Triclinic Sc3Al2InN6 from first principles

This crystal was built from Sc5InN6 (C2/m; itself made from ScN by substitution) by replacing 40% of the Sc by Al in an ordered pattern, then rearranging the Sc and In atoms into a pattern of space group P-1.

Method
VASP relaxed the cell in r2SCAN, with PBE PAW potentials (N, Al, Sc_sv, In_d), a 520 eV cutoff, Gaussian smearing of 0.02 eV. That geometry also served for the hybrid PBE0 (VASP).

Computing times, on virtual CPUs of a shared Intel Xeon server
Method | k-points | One run
r2SCAN (VASP) | 4×4×3 | not given
r2SCAN (GPAW) | 4×4×3 | 67 min on 8 CPUs
LAK (VASP) | 4×4×3 | not given
PBE0 (VASP) | 2×2×2 | not given
One run is the wall time to compute the 24-atom cell from scratch, at fixed geometry with those k-points, plus any analysis of its bands, orbitals and charges, which differs between methods.

Properties
Method | Band gap (eV) | Formation energy (eV/atom) | Volume per atom (Å³)
r2SCAN | 1.84 | −1.468 | 10.73
PBE0 | 3.32 | n/a | n/a

In r2SCAN the gap is indirect; the valence edge is mainly N p; the conduction edge is mainly Sc d.

Stability
At 0 K, the machine-learned potential PET-OMAD-S finds no imaginary vibration in a supercell of 48 atoms. In r2SCAN another ordering, of space group P-1, lies 4 meV/atom lower.

Structure
data_Sc3Al2InN6
_symmetry_space_group_name_H-M 'P-1'
_symmetry_Int_Tables_number 2
_cell_length_a 5.381
_cell_length_b 6.913
_cell_length_c 7.631
_cell_angle_alpha 69.99
_cell_angle_beta 89.11
_cell_angle_gamma 75.51
loop_
_atom_site_label
_atom_site_fract_x
_atom_site_fract_y
_atom_site_fract_z
N1 0.0554 0.6327 0.7897
N2 0.5615 0.1394 0.2896
N3 0.3851 0.6091 0.1335
N4 0.1052 0.8874 0.3679
N5 0.3046 0.3915 0.5332
N6 0.1832 0.115 0.9602
Sc1 0.2077 0.1244 0.4579
Sc2 0.2929 0.3744 0.0403
Al1 0.6143 0.3873 0.3615
Al2 0.8845 0.1162 0.1382
Sc3 0.0435 0.6257 0.2915
In1 0.5425 0.126 0.7896